Relaxed structures: PdTe

Shear strain was applied to PdTe between [0001] and [1-100]. The strain is the decrease of the right angle between them, in hundredths of a radian. Only the atoms relaxed in the strained cells.

PdTe (P63/mmc), +1.12% shear strain between [0001] and [1-100], relaxed in r2SCAN (VASP):
{"group": "C2/m", "cell": {"a": 7.247, "b": 4.184, "c": 5.741, "beta": 90.64}, "sites": [["Pd", "2a", 0, 0, 0], ["Pd", "2c", 0, 0, 0.5], ["Te", "4i", 0.1666, 0.5, 0.25]]}

PdTe (P63/mmc), +1.12% shear strain between [0001] and [1-100], relaxed in PBEsol (VASP):
{"group": "C2/m", "cell": {"a": 7.204, "b": 4.159, "c": 5.612, "beta": 90.64}, "sites": [["Pd", "2a", 0, 0, 0], ["Pd", "2c", 0, 0, 0.5], ["Te", "4i", 0.1666, 0.5, 0.25]]}

PdTe (P63/mmc), +2.25% shear strain between [0001] and [1-100], relaxed in r2SCAN (VASP):
{"group": "C2/m", "cell": {"a": 7.248, "b": 4.184, "c": 5.741, "beta": 91.29}, "sites": [["Pd", "2a", 0, 0, 0], ["Pd", "2c", 0, 0, 0.5], ["Te", "4i", 0.1664, 0.5, 0.25]]}

PdTe (P63/mmc), +2.25% shear strain between [0001] and [1-100], relaxed in PBEsol (VASP):
{"group": "C2/m", "cell": {"a": 7.205, "b": 4.159, "c": 5.612, "beta": 91.29}, "sites": [["Pd", "2a", 0, 0, 0], ["Pd", "2c", 0, 0, 0.5], ["Te", "4i", 0.1665, 0.5, 0.25]]}

PdTe (P63/mmc), +3.38% shear strain between [0001] and [1-100], relaxed in r2SCAN (VASP):
{"group": "C2/m", "cell": {"a": 7.248, "b": 4.184, "c": 5.741, "beta": 91.94}, "sites": [["Pd", "2a", 0, 0, 0], ["Pd", "2c", 0, 0, 0.5], ["Te", "4i", 0.1661, 0.5, 0.2501]]}

PdTe (P63/mmc), +3.38% shear strain between [0001] and [1-100], relaxed in PBEsol (VASP):
{"group": "C2/m", "cell": {"a": 7.205, "b": 4.159, "c": 5.613, "beta": 91.94}, "sites": [["Pd", "2a", 0, 0, 0], ["Pd", "2c", 0, 0, 0.5], ["Te", "4i", 0.1662, 0.5, 0.2501]]}
